Relaxed structures: KBr2

In KBr2, a fraction x of the Br atoms was replaced by I. Every composition used one cell of 6 atoms with 4 of these sites, and the atoms and the lattice relaxed.

KBr2 (C2/m), relaxed in mBEEF (VASP):
{"group": "C2/m", "cell": {"a": 8.687, "b": 4.842, "c": 11.683, "beta": 106.33}, "sites": [["Br", "2a", 0, 0, 0], ["Br", "2c", 0, 0, 0.5], ["Br", "4i", 0.2259, 0, 0.1928], ["K", "4i", 0.1094, 0.5, 0.3361]]}

K2IBr3 (C2/m), relaxed in mBEEF (VASP):
{"group": "C2/m", "cell": {"a": 8.605, "b": 4.865, "c": 12.506, "beta": 107.55}, "sites": [["Br", "2c", 0, 0, 0.5], ["Br", "4i", 0.2121, 0, 0.2092], ["I", "2a", 0, 0, 0], ["K", "4i", 0.1021, 0.5, 0.3452]]}

K2IBr3 (C2/m), relaxed in HSE06 (our DFT code):
{"group": "C2/m", "cell": {"a": 8.718, "b": 4.97, "c": 12.66, "beta": 106.7}, "sites": [["Br", "2d", 0, 0.5, 0.5], ["Br", "4i", 0.0466, 0, 0.2205], ["I", "2a", 0, 0, 0], ["K", "4i", 0.2313, 0, 0.651]]}

KIBr (C2/m), relaxed in mBEEF (VASP):
{"group": "C2/m", "cell": {"a": 8.976, "b": 5.047, "c": 12.575, "beta": 107.84}, "sites": [["Br", "4i", 0.214, 0, 0.2053], ["I", "2a", 0, 0, 0], ["I", "2c", 0, 0, 0.5], ["K", "4i", 0.0977, 0.5, 0.3287]]}

KIBr (C2/m), relaxed in HSE06 (our DFT code):
{"group": "C2/m", "cell": {"a": 9.042, "b": 5.177, "c": 12.735, "beta": 105.42}, "sites": [["Br", "4i", 0.0592, 0, 0.2197], ["I", "2a", 0, 0, 0], ["I", "2d", 0, 0.5, 0.5], ["K", "4i", 0.2298, 0, 0.6648]]}

K2I3Br (C2/m), relaxed in HSE06 (our DFT code):
{"group": "C2/m", "cell": {"a": 9.388, "b": 5.343, "c": 13.094, "beta": 105.32}, "sites": [["Br", "2a", 0, 0, 0], ["I", "2d", 0, 0.5, 0.5], ["I", "4i", 0.0578, 0, 0.2152], ["K", "4i", 0.2255, 0, 0.6546]]}

KI2 (C2/m), relaxed in PBEsol (our DFT code):
{"group": "C2/m", "cell": {"a": 9.25, "b": 5.256, "c": 13.161, "beta": 105.12}, "sites": [["I", "2a", 0, 0, 0], ["I", "2d", 0, 0.5, 0.5], ["I", "4i", 0.0613, 0, 0.2277], ["K", "4i", 0.2232, 0, 0.6477]]}

KI2 (C2/m), relaxed in HSE06 (our DFT code):
{"group": "C2/m", "cell": {"a": 9.333, "b": 5.323, "c": 13.526, "beta": 105.08}, "sites": [["I", "2a", 0, 0, 0], ["I", "2d", 0, 0.5, 0.5], ["I", "4i", 0.0584, 0, 0.2215], ["K", "4i", 0.2248, 0, 0.65]]}
